Relaxed structures: Mg7Ta

A uniaxial stress strained Mg7Ta along [001]. Positive strain is tensile. The atoms and the rest of the lattice relaxed, so that the only stress is the imposed one.

Mg7Ta (Fm-3m), +1% uniaxial strain along [001], relaxed in PBE (VASP):
{"group": "I4/mmm", "cell": {"a": 6.177, "c": 8.857}, "sites": [["Mg", "2b", 0, 0, 0.5], ["Mg", "4c", 0, 0.5, 0], ["Mg", "8f", 0.25, 0.25, 0.25], ["Ta", "2a", 0, 0, 0]]}

Mg7Ta (Fm-3m), +2% uniaxial strain along [001], relaxed in PBE (VASP):
{"group": "I4/mmm", "cell": {"a": 6.155, "c": 8.944}, "sites": [["Mg", "2b", 0, 0, 0.5], ["Mg", "4c", 0, 0.5, 0], ["Mg", "8f", 0.25, 0.25, 0.25], ["Ta", "2a", 0, 0, 0]]}

Mg7Ta (Fm-3m), +3% uniaxial strain along [001], relaxed in PBE (VASP):
{"group": "I4/mmm", "cell": {"a": 6.135, "c": 9.032}, "sites": [["Mg", "2b", 0, 0, 0.5], ["Mg", "4c", 0, 0.5, 0], ["Mg", "8f", 0.25, 0.25, 0.25], ["Ta", "2a", 0, 0, 0]]}

Mg7Ta (Fm-3m), +3% uniaxial strain along [001], other dimensions held, relaxed in PBE (VASP):
{"group": "I4/mmm", "cell": {"a": 6.201, "c": 9.032}, "sites": [["Mg", "2b", 0, 0, 0.5], ["Mg", "4c", 0, 0.5, 0], ["Mg", "8f", 0.25, 0.25, 0.25], ["Ta", "2a", 0, 0, 0]]}
